Computed properties of Li4Sn2Se3STe2 (P1)

This crystal was modelled from Ag2SnSe2Te (Cmc21) by replacing 25% of the Se by S in an ordered pattern, then replacing Ag by Li.

PBEsol: plane-wave DFT (our DFT code), gave the structure
HSE06: hybrid DFT (our DFT code), relaxed for itself

Computing times, on virtual CPUs of a shared AMD EPYC server
Method | k-points | One run
PBEsol (our DFT code) | 4×4×3 | 78 s on 1 CPU
r2SCAN (our DFT code) | 4×4×3 | 64 s on 1 CPU
r2SCAN0 (our DFT code) | 3×3×3 | 2.7 min on 2 CPUs
HSE06 (our DFT code) | 3×3×3 | 96 s on 2 CPUs
HSE06 (VASP) | 2×2×2 | not given
One run is the wall time to compute the 12-atom cell from scratch, at fixed geometry with those k-points, plus any analysis of its bands, orbitals and charges, which differs between methods. Semilocal runs correct the energies, forces and stresses of r2SCAN0 (our DFT code) and HSE06 (our DFT code) for a coarse k-mesh, and a single run's time leaves them out.

Spin-orbit coupling is left out of the properties listed below, though the crystal holds Te. The formation energy's elemental references include the S8 molecule. The HSE06 k-mesh is coarse, which can put its gap about 0.1 eV off.

data_Li4Sn2Se3STe2
_symmetry_space_group_name_H-M 'P1'
_symmetry_Int_Tables_number 1
_cell_length_a 6.994
_cell_length_b 7.225
_cell_length_c 7.25
_cell_angle_alpha 60.49
_cell_angle_beta 89.92
_cell_angle_gamma 89.9
loop_
_atom_site_label
_atom_site_fract_x
_atom_site_fract_y
_atom_site_fract_z
S1 0.362 0.0043 0.6627
Se1 0.8555 0.0012 0.347
Se2 0.3543 0.3344 0.0008
Se3 0.8541 0.6708 0.9931
Li1 0.0245 0.9573 0.6724
Li2 0.4946 0.0354 0.3429
Li3 0.9944 0.3296 0.0376
Li4 0.4945 0.6827 0.9452
Sn1 0.4585 0.3088 0.6843
Sn2 0.9558 0.6855 0.316
Te1 0.861 0.3093 0.6831
Te2 0.3595 0.6808 0.3151

At 0 K, PBEsol finds no imaginary vibration at the zone centre.

Band gap (eV): PBEsol gives 1.48, HSE06 gives 2.46
Formation energy (eV/atom): PBEsol gives −0.736, HSE06 gives −0.866
Volume per atom (Å³): PBEsol gives 26.57, HSE06 gives 27.26
Mean static permittivity: PBEsol gives 9.4

In PBEsol the gap is indirect; the valence edge is mainly Se p and Te p; the conduction edge is mainly Se p, Sn s and Te p. r2SCAN0 typically makes a semiconductor's gap 0.7 eV too wide. The hybrid r2SCAN0 in our DFT code disagrees on the band gap, giving 3.39 eV.